Relaxed structures: Cs2KYBr6

The K and Y atoms of Cs2KYBr6 were arranged in different patterns on the sites that they share. All patterns used one cell of 20 atoms with 4 of these sites, and the atoms and the lattice relaxed.

Cs2KYBr6 (I4/mmm), relaxed in HSE06 (VASP):
{"group": "I4/mmm", "cell": {"a": 8.388, "c": 11.865}, "sites": [["Br", "4e", 0, 0, 0.2658], ["Br", "8h", 0.2342, 0.2342, 0.5], ["Cs", "4d", 0, 0.5, 0.25], ["K", "2a", 0, 0, 0], ["Y", "2b", 0, 0, 0.5]]}

Cs2KYBr6 (started in I4/mmm), relaxed in PBEsol (GPAW):
{"group": "Fm-3m", "cell": {"a": 11.636}, "sites": [["Br", "24e", 0, 0, 0.2637], ["Cs", "8c", 0.25, 0.25, 0.25], ["K", "4a", 0, 0, 0], ["Y", "4b", 0, 0, 0.5]]}

Cs2KYBr6 (started in I4/mmm), relaxed in r2SCAN (VASP):
{"group": "Fm-3m", "cell": {"a": 11.766}, "sites": [["Br", "24e", 0, 0, 0.264], ["Cs", "8c", 0.25, 0.25, 0.25], ["K", "4a", 0, 0, 0], ["Y", "4b", 0, 0, 0.5]]}

Cs2KYBr6 (P4/mmm), P4/mmm order with 67% unlike pairs, relaxed in HSE06 (VASP):
{"group": "P4/mmm", "cell": {"a": 8.407, "c": 5.912}, "sites": [["Br", "1b", 0, 0, 0.5], ["Br", "1d", 0.5, 0.5, 0.5], ["Br", "4j", 0.2702, 0.2702, 0], ["Cs", "2e", 0, 0.5, 0.5], ["K", "1a", 0, 0, 0], ["Y", "1c", 0.5, 0.5, 0]]}

Cs2KYBr6 (P4/mmm), P4/mmm order with 67% unlike pairs, relaxed in PBEsol (GPAW):
{"group": "P4/mmm", "cell": {"a": 8.234, "c": 5.806}, "sites": [["Br", "1b", 0, 0, 0.5], ["Br", "1d", 0.5, 0.5, 0.5], ["Br", "4j", 0.2673, 0.2673, 0], ["Cs", "2e", 0, 0.5, 0.5], ["K", "1a", 0, 0, 0], ["Y", "1c", 0.5, 0.5, 0]]}

Cs2KYBr6 (P4/mmm), P4/mmm order with 67% unlike pairs, relaxed in r2SCAN (VASP):
{"group": "P4/mmm", "cell": {"a": 8.322, "c": 5.882}, "sites": [["Br", "1b", 0, 0, 0.5], ["Br", "1d", 0.5, 0.5, 0.5], ["Br", "4j", 0.2677, 0.2677, 0], ["Cs", "2e", 0, 0.5, 0.5], ["K", "1a", 0, 0, 0], ["Y", "1c", 0.5, 0.5, 0]]}

Cs2KYBr6 (P4/mmm), P4/mmm order with 33% unlike pairs, relaxed in HSE06 (VASP):
{"group": "P4/mmm", "cell": {"a": 5.895, "c": 12.145}, "sites": [["Br", "2e", 0, 0.5, 0.5], ["Br", "2f", 0, 0.5, 0], ["Br", "2g", 0, 0, 0.2781], ["Cs", "2h", 0.5, 0.5, 0.1894], ["K", "1a", 0, 0, 0], ["Y", "1b", 0, 0, 0.5]]}

Cs2KYBr6 (P4/mmm), P4/mmm order with 33% unlike pairs, relaxed in PBEsol (GPAW):
{"group": "P4/mmm", "cell": {"a": 5.794, "c": 11.853}, "sites": [["Br", "2e", 0, 0.5, 0.5], ["Br", "2f", 0, 0.5, 0], ["Br", "2g", 0, 0, 0.2738], ["Cs", "2h", 0.5, 0.5, 0.1897], ["K", "1a", 0, 0, 0], ["Y", "1b", 0, 0, 0.5]]}

Cs2KYBr6 (P4/mmm), P4/mmm order with 33% unlike pairs, relaxed in r2SCAN (VASP):
{"group": "P4/mmm", "cell": {"a": 5.869, "c": 11.933}, "sites": [["Br", "2e", 0, 0.5, 0.5], ["Br", "2f", 0, 0.5, 0], ["Br", "2g", 0, 0, 0.274], ["Cs", "2h", 0.5, 0.5, 0.1933], ["K", "1a", 0, 0, 0], ["Y", "1b", 0, 0, 0.5]]}
